Relaxed structures: BaPt2Zn4

Films of BaPt2Zn4 with (100) faces were cut to different thicknesses. Each has the bulk's composition, and bare surfaces. Indices refer to the conventional cell of the ordered crystal (P42/mnm). The in-plane lattice was held at the bulk's, and all atoms relaxed.

BaPt2Zn4 (P42/mnm), relaxed in r2SCAN+D3(BJ):
{"group": "P4_2/mnm", "cell": {"a": 7.895, "c": 4.063}, "sites": [["Ba", "2a", 0, 0, 0], ["Pt", "4f", 0.2263, 0.7737, 0.5], ["Zn", "8i", 0.0858, 0.353, 0.5]]}

The (100) surface of BaPt2Zn4 (P42/mnm), 3.9 Å film, relaxed in r2SCAN:
7
Lattice="7.9533 0 0 0 4.0837 0 0 0 16.5503" pbc="T T F"
Zn 3.128 0 6.275
Zn 4.698 2.042 7.048
Pt 2.202 2.042 7.29
Ba 0 0 8.275
Pt 5.751 2.042 9.26
Zn 3.255 2.042 9.502
Zn 4.825 0 10.276

The (100) surface of BaPt2Zn4 (P42/mnm), 3.9 Å film, relaxed in PBEsol:
7
Lattice="7.8734 0 0 0 4.0652 0 0 0 16.5503" pbc="T T F"
Zn 3.075 0 6.303
Zn 4.631 2.033 7.056
Pt 2.133 2.033 7.316
Ba 0 0 8.275
Pt 5.74 2.033 9.235
Zn 3.242 2.033 9.495
Zn 4.798 0 10.247

The (100) surface of BaPt2Zn4 (P42/mnm), 3.9 Å film, relaxed in r2SCAN+D3(BJ):
7
Lattice="7.8955 0 0 0 4.0631 0 0 0 16.5503" pbc="T T F"
Zn 3.132 0 6.256
Zn 4.686 2.032 7.05
Pt 2.187 2.032 7.276
Ba 0 0 8.275
Pt 5.708 2.032 9.274
Zn 3.21 2.032 9.5
Zn 4.763 0 10.294

The (100) surface of BaPt2Zn4 (P42/mnm), 7.9 Å film, relaxed in r2SCAN:
14
Lattice="7.9533 0 0 0 4.0837 0 0 0 20.4818" pbc="T T F"
Zn 3.64 0 6.358
Pt 2.378 2.042 6.894
Zn 4.807 2.042 7.519
Ba 0.017 0 7.801
Zn 2.685 2.042 9.369
Zn 4.37 0 9.682
Pt 5.962 2.042 9.733
Pt 1.986 0 10.749
Zn 0.393 2.042 10.799
Zn 6.662 0 11.113
Ba 3.994 2.042 12.681
Zn 0.831 0 12.963
Pt 6.355 0 13.588
Zn 7.617 2.042 14.124

The (100) surface of BaPt2Zn4 (P42/mnm), 7.9 Å film, relaxed in PBEsol:
14
Lattice="7.8734 0 0 0 4.0652 0 0 0 20.4818" pbc="T T F"
Zn 3.588 0 6.401
Pt 2.313 2.033 6.917
Zn 4.754 2.033 7.522
Ba 0.037 0 7.879
Zn 2.667 2.033 9.375
Zn 4.337 0 9.634
Pt 5.923 2.033 9.721
Pt 1.987 0 10.761
Zn 0.4 2.033 10.848
Zn 6.604 0 11.106
Ba 3.974 2.033 12.603
Zn 0.817 0 12.96
Pt 6.25 0 13.564
Zn 7.525 2.033 14.081

The (100) surface of BaPt2Zn4 (P42/mnm), 7.9 Å film, relaxed in r2SCAN+D3(BJ):
14
Lattice="7.8955 0 0 0 4.0631 0 0 0 20.4818" pbc="T T F"
Zn 3.629 0 6.365
Pt 2.347 2.032 6.898
Zn 4.779 2.032 7.515
Ba 0.002 0 7.803
Zn 2.672 2.032 9.366
Zn 4.338 0 9.672
Pt 5.919 2.032 9.731
Pt 1.972 0 10.751
Zn 0.39 2.032 10.809
Zn 6.62 0 11.115
Ba 3.95 2.032 12.679
Zn 0.831 0 12.967
Pt 6.295 0 13.584
Zn 7.577 2.032 14.116

The (100) surface of BaPt2Zn4 (P42/mnm), 11.8 Å film, relaxed in r2SCAN:
21
Lattice="7.9533 0 0 0 4.0837 0 0 0 24.4133" pbc="T T F"
Zn 3.861 0 6.419
Pt 2.523 2.042 6.722
Zn 4.914 2.042 7.605
Ba 0.102 0 7.825
Zn 2.679 2.042 9.177
Zn 4.551 0 9.525
Pt 6.16 2.042 9.797
Pt 2.046 0 10.55
Zn 0.545 2.042 10.919
Zn 6.863 0 11.335
Ba 3.977 2.042 12.207
Zn 1.091 0 13.079
Zn 7.408 2.042 13.495
Pt 5.907 0 13.863
Pt 1.793 2.042 14.617
Zn 3.403 0 14.889
Zn 5.274 2.042 15.237
Ba 7.852 0 16.588
Zn 3.039 2.042 16.808
Pt 5.431 2.042 17.691
Zn 4.092 0 17.994

The (100) surface of BaPt2Zn4 (P42/mnm), 11.8 Å film, relaxed in PBEsol:
21
Lattice="7.8734 0 0 0 4.0652 0 0 0 24.4133" pbc="T T F"
Zn 3.785 0 6.493
Pt 2.442 2.033 6.768
Zn 4.854 2.033 7.631
Ba 0.107 0 7.914
Zn 2.668 2.033 9.21
Zn 4.504 0 9.539
Pt 6.107 2.033 9.81
Pt 2.039 0 10.58
Zn 0.549 2.033 10.952
Zn 6.785 0 11.341
Ba 3.937 2.033 12.207
Zn 1.089 0 13.072
Zn 7.324 2.033 13.461
Pt 5.834 0 13.833
Pt 1.767 2.033 14.604
Zn 3.37 0 14.874
Zn 5.206 2.033 15.203
Ba 7.766 0 16.499
Zn 3.02 2.033 16.782
Pt 5.432 2.033 17.645
Zn 4.088 0 17.92

The (100) surface of BaPt2Zn4 (P42/mnm), 11.8 Å film, relaxed in r2SCAN+D3(BJ):
21
Lattice="7.8955 0 0 0 4.0631 0 0 0 24.4133" pbc="T T F"
Zn 3.855 0 6.447
Pt 2.496 2.032 6.735
Zn 4.894 2.032 7.619
Ba 0.097 0 7.838
Zn 2.671 2.032 9.185
Zn 4.521 0 9.531
Pt 6.122 2.032 9.814
Pt 2.037 0 10.557
Zn 0.55 2.032 10.948
Zn 6.82 0 11.343
Ba 3.948 2.032 12.207
Zn 1.075 0 13.07
Zn 7.345 2.032 13.466
Pt 5.859 0 13.856
Pt 1.773 2.032 14.599
Zn 3.375 0 14.883
Zn 5.225 2.032 15.228
Ba 7.798 0 16.575
Zn 3.001 2.032 16.795
Pt 5.399 2.032 17.678
Zn 4.04 0 17.966
